IrV3O8 (C2/m)

IrV3O8 was built from HfV3O8 (C2/m; itself made from VO2 by substitution) by replacing Hf by Ir.

Structure relaxed by PBEsol in the program VASP. Also run on that structure: TPSS (VASP). Relaxed separately: the machine-learned potential MACE-MPA-0.

Computing times, on virtual CPUs of a shared server
Method | k-points | One run
PBEsol (VASP) | 7×7×7 | 3.1 min on 12 CPUs
TPSS (VASP) | 7×7×7 | 6 min on 16 CPUs
MACE-MPA-0 | n/a | under 1 s on 1 CPU
One run is the wall time to compute the 12-atom cell from scratch, at fixed geometry with those k-points, plus any analysis of its bands, orbitals and charges, which differs between methods.

The density of states is a broadened average over interpolated bands, and can be 20% or more from the value at the Fermi level itself. PBEsol often misses the gap of magnetic compounds like this one. Bulk IrV3O8 was computed with parallel spins. At its relaxed geometry under PBEsol, one antiparallel start ends about 25 meV per magnetic atom higher, and no other order was tried.

The crystal is monoclinic (C2/m). Its primitive cell in POSCAR format:
IrV3O8
1.0
4.5722 -2.8015 0.0156
4.5722 2.8015 0.0156
0.0158 0 4.6186
O V Ir
8 3 1
Direct
0.3692 0.842 0.7047
0.158 0.6308 0.2953
0.1478 0.1478 0.1878
0.8522 0.8522 0.8122
0.842 0.3692 0.7047
0.6308 0.158 0.2953
0.6507 0.6507 0.2018
0.3493 0.3493 0.7982
0.5 0 0
0 0.5 0
0.5 0.5 0.5
0 0 0.5

At 0 K, MACE-MPA-0 finds no imaginary vibration at the zone centre.

Property | Method and value
Formation energy (eV/atom) | PBEsol gives −2.075
Spin moment per atom (μB) | PBEsol gives 0.13, TPSS gives 0.15
Volume per atom (Å³) | PBEsol gives 9.86, MACE-MPA-0 gives 10.57
Bulk modulus (GPa) | MACE-MPA-0 gives 211
Density of states within 0.4 eV of E_F (states/eV per atom) | PBEsol gives 0.44, TPSS gives 0.39

It has no band gap in PBEsol, and the states at the Fermi level are mainly V d.